Relaxed structures: MgLaNi2Si2

In MgLaNi2Si2, every Si atom was replaced by Ga or Ge. Each began in the structure of MgLaNi2Si2, and the atoms and the lattice relaxed within its symmetry.

MgLaNi2Si2 (P-3m1), relaxed in LDA (VASP):
{"group": "P-3m1", "cell": {"a": 4.039, "c": 6.885}, "sites": [["La", "1a", 0, 0, 0], ["Mg", "1b", 0, 0, 0.5], ["Ni", "2d", "1/3", "2/3", 0.3569], ["Si", "2d", "1/3", "2/3", 0.7057]]}

MgLaNi2Si2 (P-3m1), relaxed in GAM (VASP):
{"group": "P-3m1", "cell": {"a": 4.096, "c": 6.814}, "sites": [["La", "1a", 0, 0, 0], ["Mg", "1b", 0, 0, 0.5], ["Ni", "2d", "1/3", "2/3", 0.3537], ["Si", "2d", "1/3", "2/3", 0.704]]}

MgLaNi2Si2 (P-3m1), relaxed in LAK (VASP):
{"group": "P-3m1", "cell": {"a": 4.136, "c": 7.052}, "sites": [["La", "1a", 0, 0, 0], ["Mg", "1b", 0, 0, 0.5], ["Ni", "2d", "1/3", "2/3", 0.3579], ["Si", "2d", "1/3", "2/3", 0.702]]}

MgLaNi2Ga2 (P-3m1), relaxed in PBEsol (our DFT code):
{"group": "P-3m1", "cell": {"a": 4.186, "c": 6.948}, "sites": [["Ga", "2d", "1/3", "2/3", 0.7075], ["La", "1a", 0, 0, 0], ["Mg", "1b", 0, 0, 0.5], ["Ni", "2d", "1/3", "2/3", 0.3509]]}

MgLaNi2Ga2 (P-3m1), relaxed in GAM (VASP):
{"group": "P-3m1", "cell": {"a": 4.334, "c": 6.901}, "sites": [["Ga", "2d", "1/3", "2/3", 0.7114], ["La", "1a", 0, 0, 0], ["Mg", "1b", 0, 0, 0.5], ["Ni", "2d", "1/3", "2/3", 0.3453]]}

MgLaNi2Ge2 (P-3m1), relaxed in PBEsol (our DFT code):
{"group": "P-3m1", "cell": {"a": 4.148, "c": 6.947}, "sites": [["Ge", "2d", "1/3", "2/3", 0.7126], ["La", "1a", 0, 0, 0], ["Mg", "1b", 0, 0, 0.5], ["Ni", "2d", "1/3", "2/3", 0.3521]]}

MgLaNi2Ge2 (P-3m1), relaxed in LDA (VASP):
{"group": "P-3m1", "cell": {"a": 4.11, "c": 6.92}, "sites": [["Ge", "2d", "1/3", "2/3", 0.7138], ["La", "1a", 0, 0, 0], ["Mg", "1b", 0, 0, 0.5], ["Ni", "2d", "1/3", "2/3", 0.3566]]}

MgLaNi2Ge2 (P-3m1), relaxed in GAM (VASP):
{"group": "P-3m1", "cell": {"a": 4.243, "c": 6.982}, "sites": [["Ge", "2d", "1/3", "2/3", 0.7187], ["La", "1a", 0, 0, 0], ["Mg", "1b", 0, 0, 0.5], ["Ni", "2d", "1/3", "2/3", 0.362]]}

MgLaNi2Ge2 (P-3m1), relaxed in LAK (VASP):
{"group": "P-3m1", "cell": {"a": 4.219, "c": 7.123}, "sites": [["Ge", "2d", "1/3", "2/3", 0.7092], ["La", "1a", 0, 0, 0], ["Mg", "1b", 0, 0, 0.5], ["Ni", "2d", "1/3", "2/3", 0.3556]]}

MgLaNi2Ge2 (P-3m1), held on the lattice of MgLaNi2Si2, relaxed in r2SCAN (our DFT code):
{"group": "P-3m1", "cell": {"a": 4.094, "c": 7.008}, "sites": [["Ge", "2d", "1/3", "2/3", 0.7114], ["La", "1a", 0, 0, 0], ["Mg", "1b", 0, 0, 0.5], ["Ni", "2d", "1/3", "2/3", 0.3543]]}

MgLaNi2Ge2 (P-3m1), held on the lattice of MgLaNi2Si2, relaxed in PBEsol (our DFT code):
{"group": "P-3m1", "cell": {"a": 4.075, "c": 6.917}, "sites": [["Ge", "2d", "1/3", "2/3", 0.7146], ["La", "1a", 0, 0, 0], ["Mg", "1b", 0, 0, 0.5], ["Ni", "2d", "1/3", "2/3", 0.3529]]}

MgLaNi2Ge2 (P-3m1), held on the lattice of MgLaNi2Si2, relaxed in GAM (VASP):
{"group": "P-3m1", "cell": {"a": 4.096, "c": 6.819}, "sites": [["Ge", "2d", "1/3", "2/3", 0.7215], ["La", "1a", 0, 0, 0], ["Mg", "1b", 0, 0, 0.5], ["Ni", "2d", "1/3", "2/3", 0.361]]}
